Relaxed structures: MnCu4Sn

In MnCu4Sn, every Cu atom was replaced by Zn or Ag. Each began in the structure of MnCu4Sn, and the atoms and the lattice relaxed within its symmetry.

MnCu4Sn (R3m), spin-polarized, relaxed in PBEsol:
{"group": "R3m", "cell": {"a": 4.845, "c": 11.934}, "sites": [["Cu", "3a", 0, 0, 0.3742], ["Cu", "9b", 0.0015, 0.5007, 0.8752], ["Mn", "3a", 0, 0, 0.9998], ["Sn", "3a", 0, 0, 0.7504]]}

MnCu4Sn (R3m), spin-polarized, relaxed in r2SCAN:
{"group": "R3m", "cell": {"a": 4.891, "c": 12.016}, "sites": [["Cu", "3a", 0, 0, 0.3743], ["Cu", "9b", 0.0015, 0.5007, 0.8752], ["Mn", "3a", 0, 0, 0.9998], ["Sn", "3a", 0, 0, 0.7503]]}

MnAg4Sn (R3m), spin-polarized, unstable to distortion according to a learned potential, relaxed in r2SCAN:
{"group": "R3m", "cell": {"a": 5.457, "c": 13.39}, "sites": [["Ag", "3a", 0, 0, 0.6255], ["Ag", "9b", 0.1673, 0.3345, 0.4582], ["Mn", "3a", 0, 0, 0.9998], ["Sn", "3a", 0, 0, 0.2501]]}

MnZn4Sn (R3m), held on the lattice of MnCu4Sn, spin-polarized, relaxed in PBEsol:
{"group": "R3m", "cell": {"a": 4.845, "c": 11.933}, "sites": [["Mn", "3a", 0, 0, 0.0003], ["Sn", "3a", 0, 0, 0.2504], ["Zn", "3a", 0, 0, 0.6259], ["Zn", "9b", 0.1679, 0.3359, 0.4578]]}

MnZn4Sn (R3m), held on the lattice of MnCu4Sn, spin-polarized, relaxed in r2SCAN:
{"group": "R3m", "cell": {"a": 4.891, "c": 12.016}, "sites": [["Mn", "3a", 0, 0, 0.0003], ["Sn", "3a", 0, 0, 0.7497], ["Zn", "3a", 0, 0, 0.3741], ["Zn", "9b", 0.0026, 0.5013, 0.8753]]}
